Relaxed structures: Al2Cu

Films of Al2Cu with (101) faces were cut to different thicknesses. Each has the bulk's composition, and bare surfaces. The in-plane lattice was held at the bulk's, and all atoms relaxed.

The (101) surface of Al2Cu (I4/mcm), 3.8 Å film, relaxed in PBEsol (VASP):
6
Lattice="4.8801 0.0002 0 -1.1963 4.7312 0 0 0 15.5615" pbc="T T F"
Al 2.344 3.665 6.623
Cu 3.144 1.34 6.804
Al 0.679 0.786 7.176
Al -0.584 2.941 8.385
Cu 1.83 2.386 8.758
Al 2.63 0.062 8.939
